Relaxed structures: MgYSn2

One point defect at a time was put into MgYSn2: Mg vacancy; Sn-on-Y antisite; Mg-on-Sn antisite. The perfect cell has 32 atoms. Its lattice was held, and the atoms relaxed.

MgYSn2 (P4/mmm), relaxed in PBEsol:
{"group": "P4/mmm", "cell": {"a": 4.71, "c": 4.317}, "sites": [["Mg", "1c", 0.5, 0.5, 0], ["Sn", "2e", 0, 0.5, 0.5], ["Y", "1a", 0, 0, 0]]}

MgYSn2 (P4/mmm), relaxed in r2SCAN+SOC:
{"group": "P4/mmm", "cell": {"a": 4.756, "c": 4.357}, "sites": [["Mg", "1c", 0.5, 0.5, 0], ["Sn", "2e", 0, 0.5, 0.5], ["Y", "1a", 0, 0, 0]]}

A neutral Mg vacancy in MgYSn2 (P4/mmm), 32-atom cell, relaxed in r2SCAN:
{"group": "I4/mmm", "cell": {"a": 9.509, "c": 17.452}, "sites": [["Mg", "2a", 0, 0, 0], ["Mg", "4c", 0, 0.5, 0], ["Mg", "4d", 0, 0.5, 0.25], ["Mg", "4e", 0, 0, 0.2471], ["Sn", "16n", 0, 0.25, 0.3738], ["Sn", "16n", 0, 0.2533, 0.1235], ["Y", "8f", 0.25, 0.25, 0.25], ["Y", "8h", 0.2448, 0.2448, 0.5]]}

A neutral Mg vacancy in MgYSn2 (P4/mmm), 32-atom cell, relaxed in PBEsol:
{"group": "I4/mmm", "cell": {"a": 9.42, "c": 17.268}, "sites": [["Mg", "2a", 0, 0, 0], ["Mg", "4c", 0, 0.5, 0], ["Mg", "4d", 0, 0.5, 0.25], ["Mg", "4e", 0, 0, 0.2469], ["Sn", "16n", 0, 0.2476, 0.3746], ["Sn", "16n", 0, 0.2532, 0.1238], ["Y", "8f", 0.25, 0.25, 0.25], ["Y", "8h", 0.246, 0.246, 0.5]]}

A neutral Mg vacancy in MgYSn2 (P4/mmm), 32-atom cell, relaxed in r2SCAN+SOC:
{"group": "I4/mmm", "cell": {"a": 9.511, "c": 17.429}, "sites": [["Mg", "2b", 0, 0, 0.5], ["Mg", "4c", 0, 0.5, 0], ["Mg", "4d", 0, 0.5, 0.25], ["Mg", "4e", 0, 0, 0.2528], ["Sn", "16n", 0, 0.2499, 0.1261], ["Sn", "16n", 0, 0.2533, 0.3764], ["Y", "8f", 0.25, 0.25, 0.25], ["Y", "8h", 0.2449, 0.2449, 0]]}

A neutral Sn-on-Y antisite in MgYSn2 (P4/mmm), 32-atom cell, relaxed in r2SCAN:
{"group": "I4/mmm", "cell": {"a": 9.509, "c": 17.452}, "sites": [["Mg", "8f", 0.25, 0.25, 0.25], ["Mg", "8h", 0.2434, 0.2434, 0], ["Sn", "2a", 0, 0, 0], ["Sn", "16n", 0, 0.2482, 0.1244], ["Sn", "16n", 0, 0.2509, 0.3748], ["Y", "2b", 0, 0, 0.5], ["Y", "4c", 0, 0.5, 0], ["Y", "4d", 0, 0.5, 0.25], ["Y", "4e", 0, 0, 0.2524]]}

A neutral Sn-on-Y antisite in MgYSn2 (P4/mmm), 32-atom cell, relaxed in PBEsol:
{"group": "I4/mmm", "cell": {"a": 9.42, "c": 17.268}, "sites": [["Mg", "8f", 0.25, 0.25, 0.25], ["Mg", "8h", 0.2453, 0.2453, 0], ["Sn", "2a", 0, 0, 0], ["Sn", "16n", 0, 0.2486, 0.1245], ["Sn", "16n", 0, 0.2508, 0.3748], ["Y", "2b", 0, 0, 0.5], ["Y", "4c", 0, 0.5, 0], ["Y", "4d", 0, 0.5, 0.25], ["Y", "4e", 0, 0, 0.2522]]}

A neutral Sn-on-Y antisite in MgYSn2 (P4/mmm), 32-atom cell, relaxed in r2SCAN+SOC:
{"group": "I4/mmm", "cell": {"a": 9.511, "c": 17.429}, "sites": [["Mg", "8f", 0.25, 0.25, 0.25], ["Mg", "8h", 0.2433, 0.2433, 0], ["Sn", "2a", 0, 0, 0], ["Sn", "16n", 0, 0.2482, 0.1244], ["Sn", "16n", 0, 0.2509, 0.3748], ["Y", "2b", 0, 0, 0.5], ["Y", "4c", 0, 0.5, 0], ["Y", "4d", 0, 0.5, 0.25], ["Y", "4e", 0, 0, 0.2525]]}

A neutral Mg-on-Sn antisite in MgYSn2 (P4/mmm), 32-atom cell, relaxed in r2SCAN:
{"group": "Immm", "cell": {"a": 9.509, "b": 9.509, "c": 17.452}, "sites": [["Mg", "2b", 0, 0.5, 0.5], ["Mg", "8l", 0, 0.2521, 0.1225], ["Mg", "8l", 0, 0.2529, 0.3734], ["Sn", "2a", 0, 0, 0], ["Sn", "2c", 0, 0, 0.5], ["Sn", "2d", 0, 0.5, 0], ["Sn", "4i", 0, 0, 0.2542], ["Sn", "4j", 0, 0.5, 0.2514], ["Sn", "8k", 0.25, 0.25, 0.25], ["Sn", "8n", 0.2342, 0.2602, 0.5], ["Y", "8m", 0.2398, 0, 0.1286], ["Y", "8m", 0.2484, 0.5, 0.1225]]}

A neutral Mg-on-Sn antisite in MgYSn2 (P4/mmm), 32-atom cell, relaxed in PBEsol:
{"group": "Immm", "cell": {"a": 9.42, "b": 9.42, "c": 17.268}, "sites": [["Mg", "2b", 0, 0.5, 0.5], ["Mg", "8l", 0, 0.2516, 0.1232], ["Mg", "8l", 0, 0.2525, 0.3738], ["Sn", "2a", 0, 0, 0], ["Sn", "2c", 0, 0, 0.5], ["Sn", "2d", 0, 0.5, 0], ["Sn", "4i", 0, 0, 0.2535], ["Sn", "4j", 0, 0.5, 0.2513], ["Sn", "8k", 0.25, 0.25, 0.25], ["Sn", "8n", 0.2381, 0.2583, 0.5], ["Y", "8m", 0.241, 0, 0.1283], ["Y", "8m", 0.2485, 0.5, 0.123]]}

A neutral Mg-on-Sn antisite in MgYSn2 (P4/mmm), 32-atom cell, relaxed in r2SCAN+SOC:
{"group": "Immm", "cell": {"a": 9.511, "b": 9.511, "c": 17.429}, "sites": [["Mg", "2a", 0, 0, 0], ["Mg", "8l", 0, 0.2471, 0.1267], ["Mg", "8l", 0, 0.248, 0.3775], ["Sn", "2b", 0, 0.5, 0.5], ["Sn", "2c", 0, 0, 0.5], ["Sn", "2d", 0, 0.5, 0], ["Sn", "4i", 0, 0, 0.2486], ["Sn", "4j", 0, 0.5, 0.2458], ["Sn", "8k", 0.25, 0.25, 0.25], ["Sn", "8n", 0.2341, 0.2397, 0], ["Y", "8m", 0.2399, 0.5, 0.3714], ["Y", "8m", 0.2482, 0, 0.3776]]}
